Crystal record: Cr6Fe16Si7 (Fm-3m)

The starting structure is that of Cr6Ni16Si7 (Fm-3m), with Ni replaced by Fe.

Method
VASP relaxed the atoms and the lattice in PBE, with PBE PAW potentials (Si, Cr_pv, Fe_pv), a 520 eV cutoff, Gaussian smearing of 0.1 eV and 4×4×4 k-points along the computed cell's own vectors. The spins are collinear and spin–orbit coupling is left out, so no moment has an orbital part. An atom's moment is the part within a sphere round it, so the atoms' moments needn't add up to the cell's. In a test, such moments on V to Ni lay typically 0.2 to 0.4 μB from measured ordered moments.

Computing times, on virtual CPUs of a shared Intel Xeon server
Method | k-points | Work | Runs | Total CPU time
PBE (VASP) | 4×4×4 | 1 cell of 29 atoms, relaxed | 5 | 4.9 h
A total includes any relaxation, mostly from another method's geometry, and further runs for band edges, spin states, other properties or references, whose cells and meshes can differ.

The PBE formation energy is against the pure elements, each relaxed by the same method, and has no fitted corrections. In a test on known compounds, such values lay typically 0.05 eV per atom from measured enthalpies, and over 0.18 in one case of ten. It doesn't show whether the crystal is stable against other compounds.

Results
Net spin moment of the 29-atom cell: PBE gives 27.76 μB
Formation energy: PBE gives −0.086 eV/atom
Volume: PBE gives 11.67 Å³ per atom

In PBE the state given has parallel spins, and no gap or one of under 0.1 eV. Its spins started with sizes of 3 μB on Cr and 3 μB on Fe. The crystal was relaxed from a start with parallel spins. No other order was tried, so the true one is left open. The relaxation kept the symmetry of the atoms and their starting spins. Any distortions of under 0.02 Å were then averaged out.

Structure
The crystal is cubic (Fm-3m). Its 29-atom cell in fractional coordinates:
a, b, c = 7.822, 7.822, 7.822 Å; α, β, γ = 60°, 60°, 60°
Si 0.5 0.5 0.5
Si 0.5 0.5 0
Si 0 0.5 0.5
Si 0.5 0 0
Si 0 0 0.5
Si 0 0.5 0
Si 0.5 0 0.5
Cr 0.1716 0.1716 0.8284
Cr 0.1716 0.8284 0.8284
Cr 0.8284 0.1716 0.1716
Cr 0.1716 0.8284 0.1716
Cr 0.8284 0.1716 0.8284
Cr 0.8284 0.8284 0.1716
Fe 0.8318 0.5046 0.8318
Fe 0.1682 0.1682 0.4954
Fe 0.4954 0.1682 0.1682
Fe 0.1682 0.1682 0.1682
Fe 0.5046 0.8318 0.8318
Fe 0.8318 0.8318 0.8318
Fe 0.8318 0.8318 0.5046
Fe 0.1682 0.4954 0.1682
Fe 0.6191 0.1428 0.6191
Fe 0.3809 0.3809 0.8572
Fe 0.8572 0.3809 0.3809
Fe 0.3809 0.3809 0.3809
Fe 0.1428 0.6191 0.6191
Fe 0.6191 0.6191 0.6191
Fe 0.6191 0.6191 0.1428
Fe 0.3809 0.8572 0.3809

Spin moments in μB, in the same order of atoms:
PBE: −0.10 −0.05 −0.05 −0.05 −0.05 −0.05 −0.05 0.23 0.23 0.23 0.23 0.23 0.23 1.55 1.55 1.55 1.55 1.55 1.55 1.55 1.55 1.85 1.85 1.85 1.85 1.85 1.85 1.85 1.85